Y4Bi3As (Pm-3m)

This crystal was modelled from YAs (Fm-3m) by replacing 75% of the As by Bi in an ordered pattern.

How was it computed?
We optimised the atoms and lattice with plane-wave PBEsol in VASP, keeping the symmetry. For comparison we relaxed it with the machine-learned potential PET-OMAD-S.

Computing times, on virtual CPUs of a shared server
Method | k-points | Work | Runs | Total CPU time
PBEsol (VASP) | 6×6×6 | 5 cells of 8 atoms, relaxed, with phonons, elastic constants and thermal expansion | 127 | 31 h
LAK (VASP) | 6×6×6 | 5 cells of 8 atoms, fixed geometry | 20 | 62 min
PET-OMAD-S | n/a | 5 cells of 8 atoms, relaxed, with phonons, elastic constants and thermal expansion | 125 | 0.7 min
This crystal was computed as one of a series. A total includes any relaxation, mostly from another method's geometry, and further runs for band edges, spin states, other properties or references, whose cells and meshes can differ.

The thermal expansion is from quasi-harmonic theory to first order, for the perfect crystal. Against 85 measured crystals, PBEsol's mean coefficient was typically 8% off in insulators and 12% in metals, mostly too low, and one time in ten a quarter off or more. The phonons were computed in supercells, with k-meshes of their own. The learned potential's expansion is only a rough guide: typically 10% off PBEsol's, and at times a third or more. The heat capacity is that of harmonic phonons and any free electrons at the static lattice, with the work of expansion. Against 97 measured crystals, PBEsol's heat capacity was typically 1.5% off, and one time in ten 5% or more. A review of the runs doubts the mean linear thermal expansion coefficient at 300 K from PBEsol (VASP), as the k-mesh, or the interpolation on it, may be too coarse.

Where are the atoms?
{"space_group": "Pm-3m (No. 221)", "abc_angstrom": [6.127, 6.127, 6.127], "angles": [90, 90, 90], "sites": [["Bi", "3c", 0, 0.5, 0.5], ["As", "1a", 0, 0, 0], ["Y", "3d", 0, 0, 0.5], ["Y", "1b", 0.5, 0.5, 0.5]]}

What is known of its stability?
At 0 K, PBEsol finds no imaginary vibration at the zone centre. Its PBEsol energy of mixing from YAs and YBi in the Fm-3m structure is +64 meV/atom.

What does the calculation predict?
Property | PBEsol | PET-OMAD-S
Formation energy (eV/atom) | −1.058 | −1.065
Volume per atom (Å³) | 28.75 | 28.73
Mean linear thermal expansion coefficient at 300 K (10⁻⁶/K) | 12.2 | 12.9
Heat capacity at constant pressure at 300 K (J/(K·mol of atoms)) | 24.7 | 24.8

It has no band gap in PBEsol.